Relaxed structures: Hf2ZrNbS8

In Hf2ZrNbS8, one S atom in 24 (site 1 of 4) was replaced by P, Se or Sb. All runs used one cell of 36 atoms, in which the atoms and the lattice relaxed.

Hf2ZrNbS8 (P-3m1), relaxed in r2SCAN+D3(BJ):
{"group": "P-3m1", "cell": {"a": 3.58, "c": 23.456}, "sites": [["Hf", "2c", 0, 0, 0.2481], ["Nb", "1a", 0, 0, 0], ["S", "2d", "1/3", "2/3", 0.0612], ["S", "2d", "1/3", "2/3", 0.3102], ["S", "2d", "1/3", "2/3", 0.5632], ["S", "2d", "1/3", "2/3", 0.8141], ["Zr", "1b", 0, 0, 0.5]]}

Hf2ZrNbS8 (P-3m1), relaxed in rVV10:
{"group": "P-3m1", "cell": {"a": 3.618, "c": 23.409}, "sites": [["Hf", "2c", 0, 0, 0.2483], ["Nb", "1a", 0, 0, 0], ["S", "2d", "1/3", "2/3", 0.0622], ["S", "2d", "1/3", "2/3", 0.3114], ["S", "2d", "1/3", "2/3", 0.564], ["S", "2d", "1/3", "2/3", 0.8149], ["Zr", "1b", 0, 0, 0.5]]}

Hf2ZrNbS8 (P-3m1), relaxed in HSE06+D3(BJ):
{"group": "P-3m1", "cell": {"a": 3.531, "c": 22.655}, "sites": [["Hf", "2c", 0, 0, 0.248], ["Nb", "1a", 0, 0, 0], ["S", "2d", "1/3", "2/3", 0.183], ["S", "2d", "1/3", "2/3", 0.4344], ["S", "2d", "1/3", "2/3", 0.687], ["S", "2d", "1/3", "2/3", 0.9365], ["Zr", "1b", 0, 0, 0.5]]}

P substituting for S (site 1 of 4) in Hf2ZrNbS8 (P-3m1), 1 in 24, relaxed in r2SCAN+D3(BJ):
{"group": "P31m", "cell": {"a": 6.203, "c": 23.205}, "sites": [["Hf", "3c", 0, 0.3301, 0.245], ["Hf", "3c", 0, 0.3334, 0.753], ["Nb", "3c", 0, 0.3496, 0.0034], ["P", "1a", 0, 0, 0.1787], ["S", "1a", 0, 0, 0.4351], ["S", "1a", 0, 0, 0.6904], ["S", "1a", 0, 0, 0.9444], ["S", "2b", "1/3", "2/3", 0.1824], ["S", "2b", "1/3", "2/3", 0.4351], ["S", "2b", "1/3", "2/3", 0.6904], ["S", "2b", "1/3", "2/3", 0.9402], ["S", "3c", 0, 0.6664, 0.3082], ["S", "3c", 0, 0.6667, 0.5628], ["S", "3c", 0, 0.6667, 0.816], ["S", "3c", 0, 0.6744, 0.0646], ["Zr", "3c", 0, 0.3333, 0.4987]]}

P substituting for S (site 1 of 4) in Hf2ZrNbS8 (P-3m1), 1 in 24, relaxed in rVV10:
{"group": "P31m", "cell": {"a": 6.269, "c": 23.233}, "sites": [["Hf", "3c", 0, 0.6666, 0.2475], ["Hf", "3c", 0, 0.6702, 0.7538], ["Nb", "3c", 0, 0.6513, 0.9976], ["P", "1a", 0, 0, 0.8208], ["S", "1a", 0, 0, 0.0575], ["S", "1a", 0, 0, 0.3109], ["S", "1a", 0, 0, 0.5653], ["S", "2b", "1/3", "2/3", 0.0616], ["S", "2b", "1/3", "2/3", 0.3109], ["S", "2b", "1/3", "2/3", 0.5652], ["S", "2b", "1/3", "2/3", 0.8173], ["S", "3c", 0, 0.3264, 0.9354], ["S", "3c", 0, 0.3332, 0.1838], ["S", "3c", 0, 0.3333, 0.4363], ["S", "3c", 0, 0.334, 0.6898], ["Zr", "3c", 0, 0.6667, 0.501]]}

P substituting for S (site 1 of 4) in Hf2ZrNbS8 (P-3m1), 1 in 24, relaxed in HSE06+D3(BJ):
{"group": "P31m", "cell": {"a": 6.117, "c": 22.381}, "sites": [["Hf", "3c", 0, 0.3307, 0.2443], ["Hf", "3c", 0, 0.3334, 0.7533], ["Nb", "3c", 0, 0.352, 0.0043], ["P", "1a", 0, 0, 0.1741], ["S", "1a", 0, 0, 0.4323], ["S", "1a", 0, 0, 0.6878], ["S", "1a", 0, 0, 0.9432], ["S", "2b", "1/3", "2/3", 0.1789], ["S", "2b", "1/3", "2/3", 0.4323], ["S", "2b", "1/3", "2/3", 0.6878], ["S", "2b", "1/3", "2/3", 0.9383], ["S", "3c", 0, 0.6667, 0.5651], ["S", "3c", 0, 0.6668, 0.3102], ["S", "3c", 0, 0.6668, 0.8193], ["S", "3c", 0, 0.6807, 0.0677], ["Zr", "3c", 0, 0.3333, 0.4984]]}

Se substituting for S (site 1 of 4) in Hf2ZrNbS8 (P-3m1), 1 in 24, relaxed in r2SCAN+D3(BJ):
{"group": "P31m", "cell": {"a": 6.21, "c": 23.519}, "sites": [["Hf", "3c", 0, 0.3333, 0.7516], ["Hf", "3c", 0, 0.3363, 0.25], ["Nb", "3c", 0, 0.337, 0.9988], ["S", "1a", 0, 0, 0.4377], ["S", "1a", 0, 0, 0.6898], ["S", "1a", 0, 0, 0.9385], ["S", "2b", "1/3", "2/3", 0.1878], ["S", "2b", "1/3", "2/3", 0.4377], ["S", "2b", "1/3", "2/3", 0.6898], ["S", "2b", "1/3", "2/3", 0.9376], ["S", "3c", 0, 0.6667, 0.5635], ["S", "3c", 0, 0.6667, 0.8135], ["S", "3c", 0, 0.6668, 0.0597], ["S", "3c", 0, 0.6688, 0.3115], ["Se", "1a", 0, 0, 0.1804], ["Zr", "3c", 0, 0.3333, 0.5006]]}

Se substituting for S (site 1 of 4) in Hf2ZrNbS8 (P-3m1), 1 in 24, relaxed in rVV10:
{"group": "P31m", "cell": {"a": 6.275, "c": 23.5}, "sites": [["Hf", "3c", 0, 0.3333, 0.7513], ["Hf", "3c", 0, 0.3364, 0.2504], ["Nb", "3c", 0, 0.3349, 0.9986], ["S", "1a", 0, 0, 0.437], ["S", "1a", 0, 0, 0.6886], ["S", "1a", 0, 0, 0.9371], ["S", "2b", "1/3", "2/3", 0.1873], ["S", "2b", "1/3", "2/3", 0.437], ["S", "2b", "1/3", "2/3", 0.6886], ["S", "2b", "1/3", "2/3", 0.9366], ["S", "3c", 0, 0.6664, 0.0606], ["S", "3c", 0, 0.6667, 0.5644], ["S", "3c", 0, 0.6667, 0.8142], ["S", "3c", 0, 0.6689, 0.3128], ["Se", "1a", 0, 0, 0.1793], ["Zr", "3c", 0, 0.3333, 0.5007]]}

Se substituting for S (site 1 of 4) in Hf2ZrNbS8 (P-3m1), 1 in 24, relaxed in HSE06+D3(BJ):
{"group": "P31m", "cell": {"a": 6.123, "c": 22.734}, "sites": [["Hf", "3c", 0, 0.6639, 0.7502], ["Hf", "3c", 0, 0.6667, 0.2483], ["Nb", "3c", 0, 0.6657, 0.0011], ["S", "1a", 0, 0, 0.0641], ["S", "1a", 0, 0, 0.3129], ["S", "1a", 0, 0, 0.5647], ["S", "2b", "1/3", "2/3", 0.0645], ["S", "2b", "1/3", "2/3", 0.3129], ["S", "2b", "1/3", "2/3", 0.5647], ["S", "2b", "1/3", "2/3", 0.8152], ["S", "3c", 0, 0.3314, 0.6858], ["S", "3c", 0, 0.3333, 0.1836], ["S", "3c", 0, 0.3333, 0.4341], ["S", "3c", 0, 0.3338, 0.9379], ["Se", "1a", 0, 0, 0.8226], ["Zr", "3c", 0, 0.6667, 0.4994]]}

Sb substituting for S (site 1 of 4) in Hf2ZrNbS8 (P-3m1), 1 in 24, relaxed in r2SCAN+D3(BJ):
{"group": "P31m", "cell": {"a": 6.215, "c": 23.428}, "sites": [["Hf", "3c", 0, 0.6592, 0.7499], ["Hf", "3c", 0, 0.6666, 0.2476], ["Nb", "3c", 0, 0.6434, 0.9998], ["S", "1a", 0, 0, 0.0563], ["S", "1a", 0, 0, 0.3096], ["S", "1a", 0, 0, 0.5625], ["S", "2b", "1/3", "2/3", 0.0628], ["S", "2b", "1/3", "2/3", 0.3096], ["S", "2b", "1/3", "2/3", 0.5626], ["S", "2b", "1/3", "2/3", 0.8135], ["S", "3c", 0, 0.3209, 0.9393], ["S", "3c", 0, 0.3281, 0.6889], ["S", "3c", 0, 0.3332, 0.1855], ["S", "3c", 0, 0.3333, 0.4363], ["Sb", "1a", 0, 0, 0.8345], ["Zr", "3c", 0, 0.6666, 0.4994]]}

Sb substituting for S (site 1 of 4) in Hf2ZrNbS8 (P-3m1), 1 in 24, relaxed in rVV10:
{"group": "P31m", "cell": {"a": 6.275, "c": 23.537}, "sites": [["Hf", "3c", 0, 0.3334, 0.2485], ["Hf", "3c", 0, 0.3405, 0.7473], ["Nb", "3c", 0, 0.3557, 0.0021], ["S", "1a", 0, 0, 0.0592], ["S", "1a", 0, 0, 0.3112], ["S", "1a", 0, 0, 0.5621], ["S", "2b", "1/3", "2/3", 0.0659], ["S", "2b", "1/3", "2/3", 0.3112], ["S", "2b", "1/3", "2/3", 0.5621], ["S", "2b", "1/3", "2/3", 0.812], ["S", "3c", 0, 0.6667, 0.435], ["S", "3c", 0, 0.6669, 0.1859], ["S", "3c", 0, 0.671, 0.6858], ["S", "3c", 0, 0.6769, 0.9408], ["Sb", "1a", 0, 0, 0.8338], ["Zr", "3c", 0, 0.3334, 0.4985]]}

Sb substituting for S (site 1 of 4) in Hf2ZrNbS8 (P-3m1), 1 in 24, relaxed in HSE06+D3(BJ):
{"group": "P31m", "cell": {"a": 6.126, "c": 22.627}, "sites": [["Hf", "3c", 0, 0.3334, 0.7526], ["Hf", "3c", 0, 0.3414, 0.2499], ["Nb", "3c", 0, 0.3582, 0.0005], ["S", "1a", 0, 0, 0.4349], ["S", "1a", 0, 0, 0.6876], ["S", "1a", 0, 0, 0.942], ["S", "2b", "1/3", "2/3", 0.1832], ["S", "2b", "1/3", "2/3", 0.4348], ["S", "2b", "1/3", "2/3", 0.6876], ["S", "2b", "1/3", "2/3", 0.9349], ["S", "3c", 0, 0.6667, 0.566], ["S", "3c", 0, 0.667, 0.8175], ["S", "3c", 0, 0.6722, 0.3137], ["S", "3c", 0, 0.6842, 0.0633], ["Sb", "1a", 0, 0, 0.1626], ["Zr", "3c", 0, 0.3334, 0.5005]]}
